SrPb4O5 (C2/m)

This crystal was modelled from SrCa4O5 (C2/m) by replacing Ca by Pb.

Method
The geometry is from PBEsol (VASP, 520 eV cutoff) under symmetry constraints. Single-point runs followed with the hybrid HSE06 (VASP) and r2SCAN (GPAW). Values from the machine-learned potential MACE-MPA-0 follow a separate relaxation.

Computing times, on virtual CPUs of a shared Intel Xeon server
Method | k-points | One run
PBEsol (VASP) | 7×7×7 | not given
r2SCAN (GPAW) | 7×7×7 | 34 min on 8 CPUs
HSE06 (VASP) | 4×4×4 | not given
MACE-MPA-0 | n/a | under 1 s on 1 CPU
One run is the wall time to compute the 10-atom cell from scratch, at fixed geometry with those k-points, plus any analysis of its bands, orbitals and charges, which differs between methods.

A machine-learned potential finds that this structure, once disturbed, distorts and gains at least 84 meV per atom. Spin-orbit coupling is left out of the properties listed below, though the crystal holds Pb.

Structure
data_SrPb4O5
_symmetry_space_group_name_H-M 'C2/m'
_symmetry_Int_Tables_number 12
_cell_length_a 12.14
_cell_length_b 3.652
_cell_length_c 8.974
_cell_angle_alpha 90
_cell_angle_beta 119.26
_cell_angle_gamma 90
loop_
_atom_site_label
_atom_site_fract_x
_atom_site_fract_y
_atom_site_fract_z
O1 0 0 0.5
O2 0.1942 0 0.2853
O3 0.4117 0 0.1073
Pb1 0.1998 0 0.798
Pb2 0.5984 0 0.3939
Sr1 0 0 0

Sr has 6 O at 2.49 to 2.53 Å; Pb has 6 O at 2.46 to 2.75 Å.

Properties
Property | Method and value
Band gap (eV) | PBEsol gives 0.58, HSE06 gives 1.24, r2SCAN gives 0.83
Formation energy (eV/atom) | PBEsol gives −1.368, MACE-MPA-0 gives −1.459
Volume per atom (Å³) | PBEsol gives 17.36, MACE-MPA-0 gives 19.88

In PBEsol the gap is direct; the valence edge is mainly O p and Pb s; the conduction edge is mainly Pb p and O p.

Stability
At 0 K, MACE-MPA-0 finds it unstable against strain.